Relaxed structures: Al2B2N3As

Films of Al2B2N3As with (010) faces were cut to different thicknesses. Each has the bulk's composition, and bare surfaces. Indices refer to the conventional cell of the ordered crystal (Cm). The in-plane lattice was held at the bulk's, and all atoms relaxed.

Al2B2N3As (Cm), relaxed in r2SCAN:
{"group": "Cm", "cell": {"a": 15.286, "b": 2.627, "c": 4.972, "beta": 95.93}, "sites": [["Al", "2a", 0.1419, 0, 0.8465], ["Al", "2a", 0.463, 0, 0.6533], ["As", "2a", 0.2999, 0.5, 0.8309], ["B", "2a", 0.1073, 0.5, 0.3404], ["B", "2a", 0.3783, 0.5, 0.1956], ["N", "2a", 0.0886, 0.5, 0.6295], ["N", "2a", 0.1156, 0, 0.2042], ["N", "2a", 0.4054, 0, 0.2995]]}

Al2B2N3As (Cm), relaxed in PBEsol:
{"group": "Cm", "cell": {"a": 15.172, "b": 2.629, "c": 4.975, "beta": 95.68}, "sites": [["Al", "2a", 0.1424, 0, 0.8457], ["Al", "2a", 0.4619, 0, 0.6579], ["As", "2a", 0.3014, 0.5, 0.8291], ["B", "2a", 0.1069, 0.5, 0.3391], ["B", "2a", 0.3786, 0.5, 0.1958], ["N", "2a", 0.0885, 0.5, 0.6282], ["N", "2a", 0.1153, 0, 0.2034], ["N", "2a", 0.405, 0, 0.3007]]}

The (010) surface of Al2B2N3As (Cm), 5.3 Å film, relaxed in r2SCAN:
32
Lattice="4.9738 0.0368 0 -1.6754 15.1938 0 0 0 16.9753" pbc="T T F"
N 2.937 1.556 4.049
N -0.143 13.962 4.123
Al 1.46 0.609 4.433
B 1.108 13.661 4.449
N 2.176 13.435 5.204
B 3.33 1.703 5.281
Al -1.056 13.716 5.814
N 3.51 1.57 6.647
B 1.847 13.411 6.689
As 0.877 3.698 6.871
Al 1.976 0.547 7.181
N 0.533 13.83 7.168
B 4.511 2.271 7.335
N 3.017 13.135 7.387
As -0.025 9.586 8.132
Al -0.51 12.751 8.298
Al 0.327 5.154 8.677
As 0.813 1.989 8.843
N 3.855 5.539 9.588
B 3.674 9.868 9.641
N 1.371 6.234 9.807
Al 1.138 8.144 9.794
As 0.039 11.294 10.105
B 2.685 5.814 10.286
N 2.672 9.166 10.328
Al -0.218 6.119 11.161
B 2.493 9.3 11.694
N 3.014 5.838 11.771
B 1.945 6.064 12.527
Al 0.622 8.206 12.542
N 0.695 6.366 12.852
N 2.1 9.153 12.926

The (010) surface of Al2B2N3As (Cm), 5.3 Å film, relaxed in PBEsol:
32
Lattice="4.9739 0.0431 0 -1.6554 15.0833 0 0 0 16.9753" pbc="T T F"
N 2.958 1.555 4.128
N -0.164 13.941 4.181
Al 1.407 0.706 4.536
B 1.101 13.659 4.497
N 2.174 13.395 5.245
B 3.382 1.655 5.361
Al -1.047 13.598 5.864
N 3.536 1.512 6.738
B 1.852 13.296 6.724
As 0.911 3.619 6.791
N 0.534 13.703 7.223
Al 1.976 0.536 7.272
B 4.544 2.251 7.379
N 3.022 12.957 7.408
As 0.026 9.608 8.077
Al -0.494 12.562 8.327
Al 0.334 5.02 8.648
As 0.854 2.066 8.898
N 3.85 5.415 9.568
B 3.717 9.793 9.597
Al 1.148 8.078 9.703
N 1.362 6.162 9.753
N 2.708 9.054 10.237
As 0.083 11.16 10.184
B 2.679 5.754 10.251
Al -0.219 6.056 11.112
B 2.555 9.197 11.615
N 3.001 5.853 11.73
Al 0.58 8.248 12.439
B 1.929 6.117 12.478
N 0.664 6.399 12.794
N 2.131 9.097 12.847

The (010) surface of Al2B2N3As (Cm), 6.6 Å film, relaxed in r2SCAN:
40
Lattice="4.9738 0.0368 0 -1.6754 15.1938 0 0 0 18.3004" pbc="T T F"
Al 1.721 0.81 6.098
As 0.115 10.094 6.152
N 0.012 14.197 6.354
N 3.44 0.682 6.722
N 3.244 5.289 6.681
Al -0.009 5.002 6.835
B 1.34 14.467 6.931
B 3.593 9.458 7.006
As 0.691 2.564 7.308
N 1.069 6.267 7.609
Al 0.988 8.255 7.688
Al -1.005 13.5 7.708
B 4.024 1.471 7.777
B 2.575 5.808 7.792
N 2.663 9.043 7.895
N 2.116 13.655 7.871
Al 1.762 1.088 9.15
N 3.583 1.385 9.15
N 3.171 5.981 9.15
Al -0.057 6.493 9.15
B 3.149 9.573 9.15
As -0.202 10.851 9.15
B 1.454 13.796 9.15
N -0.047 14.317 9.15
N 2.663 9.043 10.405
N 2.116 13.655 10.43
B 4.024 1.471 10.523
B 2.575 5.808 10.509
Al 0.988 8.255 10.612
Al -1.005 13.5 10.592
N 1.069 6.267 10.692
As 0.691 2.564 10.992
B 3.593 9.458 11.294
B 1.34 14.467 11.369
Al -0.009 5.002 11.465
N 3.44 0.682 11.578
N 3.244 5.289 11.62
N 0.012 14.197 11.946
As 0.115 10.094 12.148
Al 1.721 0.81 12.202

The (010) surface of Al2B2N3As (Cm), 6.6 Å film, relaxed in PBEsol:
40
Lattice="4.9739 0.0431 0 -1.6554 15.0833 0 0 0 18.3004" pbc="T T F"
Al 1.727 0.787 6.108
As 0.122 10.199 6.232
N 0.057 14.052 6.346
N 3.468 0.647 6.72
N 3.209 5.278 6.673
Al -0.035 4.981 6.835
B 1.382 14.323 6.93
B 3.608 9.463 7.026
As 0.711 2.549 7.339
N 1.044 6.266 7.603
Al 0.958 8.261 7.698
Al -0.957 13.325 7.698
B 4.053 1.435 7.778
B 2.54 5.802 7.79
N 2.667 8.994 7.889
N 2.159 13.499 7.866
Al 1.784 1.014 9.15
N 3.613 1.335 9.15
N 3.132 5.965 9.15
Al -0.093 6.467 9.15
B 3.173 9.496 9.15
As -0.16 10.751 9.15
B 1.496 13.637 9.15
N 0.001 14.14 9.15
N 2.667 8.994 10.411
N 2.159 13.499 10.434
B 4.053 1.435 10.522
B 2.54 5.802 10.511
Al 0.958 8.261 10.603
Al -0.957 13.325 10.602
N 1.044 6.266 10.698
As 0.711 2.549 10.962
B 3.608 9.463 11.275
B 1.382 14.323 11.37
Al -0.035 4.981 11.465
N 3.468 0.647 11.58
N 3.209 5.278 11.627
N 0.057 14.052 11.954
As 0.122 10.199 12.069
Al 1.727 0.787 12.193
